Computed properties of NbMoPt4Si6 (Pm)

The starting structure is that of MoPt2Si3 (Pmc2_1), with 1/2 of the Mo replaced by Nb in one ordered arrangement.

How was it computed?
PBEsol: plane-wave DFT (VASP), gave the structure
MACE-MPA-0: machine-learned potential, relaxed for itself
LAK: meta-GGA DFT (VASP), relaxed for itself

Computing times, on virtual CPUs of a shared server
Method | k-points | One run
PBEsol (VASP) | 6×9×4 | 4.1 min on 2 CPUs
LAK (VASP) | 6×9×4 | 3.3 min on 4 CPUs
MACE-MPA-0 | n/a | under 1 s on 1 CPU
One run is the wall time to compute the 12-atom cell from scratch, at fixed geometry with those k-points, plus any analysis of its bands, orbitals and charges, which differs between methods.

The density of states is a broadened average over interpolated bands, and can be 20% or more from the value at the Fermi level itself. The k-mesh alone can make changes of about 3% in the density of states, so its trend here is hardly resolved.

Where are the atoms?
The crystal is monoclinic (Pm). Its primitive cell in extended XYZ format, in Å:
12
Lattice="0 -0.0144 5.4694 3.5304 0 0 0 9.1925 0.0025" pbc="T T T"
Si 1.765 5.231 4.521
Si 1.765 2.005 4.47
Si 0 8.04 3.589
Si 1.765 3.989 1.844
Si 1.765 7.133 1.721
Si 0 1.127 0.838
Nb 0 3.649 5.466
Mo 0 5.56 2.737
Pt 0 6.589 0.011
Pt 1.765 8.864 5.45
Pt 0 2.599 2.74
Pt 1.765 0.274 2.711

What does the calculation predict?
Property | Method and value
Formation energy (eV/atom) | PBEsol gives −0.723, MACE-MPA-0 gives −0.631
Volume per atom (Å³) | PBEsol gives 14.79, MACE-MPA-0 gives 15.02, LAK gives 15.36
Bulk modulus (GPa) | MACE-MPA-0 gives 184
Density of states within 0.4 eV of E_F (states/eV per atom) | PBEsol gives 0.22, LAK gives 0.21

It has no band gap in PBEsol.

What is known of its stability?
At 0 K, MACE-MPA-0 finds no imaginary vibration in a supercell of 24 atoms.